Sc5AlN6 (C2/m)

The starting structure is that of ScN (Fm-3m), with 1/6 of the Sc replaced by Al in one ordered arrangement.

Structure relaxed by PBE in the program VASP. Also run on that structure: r2SCAN (Quantum ESPRESSO). Relaxed separately: the machine-learned potential PET-MAD-S 1.6+D3(BJ).

Computing times, on virtual CPUs of a shared server
Method | k-points | One run
PBE (VASP) | 9×9×5 | not given
r2SCAN (Quantum ESPRESSO) | 9×9×5 | 22 min on 16 CPUs
PET-MAD-S 1.6+D3(BJ) | n/a | under 1 s on 1 CPU
One run is the wall time to compute the 12-atom cell from scratch, at fixed geometry with those k-points, plus any analysis of its bands, orbitals and charges, which differs between methods.

Property | PBE | PET-MAD-S 1.6+D3(BJ) | r2SCAN
Band gap (eV) | 0.19 | n/a | 0.61
Formation energy (eV/atom) | −1.741 | −2.139 | n/a
Volume per atom (Å³) | 11.06 | 10.66 | n/a
Bulk modulus (GPa) | n/a | 212 | n/a

At 0 K, PET-MAD-S 1.6+D3(BJ) finds no imaginary vibration in a supercell of 24 atoms.

The crystal is monoclinic (C2/m). Its primitive cell in POSCAR format:
Sc5AlN6
1.0
8.1971 -1.574 -0.027
8.1971 1.574 -0.027
-1.8385 0 5.15
N Al Sc
6 1 5
Direct
0.2494 0.2494 0.7464
0.9224 0.9224 0.7668
0.5817 0.5817 0.7534
0.7506 0.7506 0.2536
0.4183 0.4183 0.2466
0.0776 0.0776 0.2332
0.5 0.5 0
0.1649 0.1649 0.9989
0.8351 0.8351 0.0011
0.6648 0.6648 0.4952
0.3352 0.3352 0.5048
0 0 0.5

Sc has 6 N at 2.21 to 2.28 Å; Al has 6 N at 2.15 to 2.20 Å.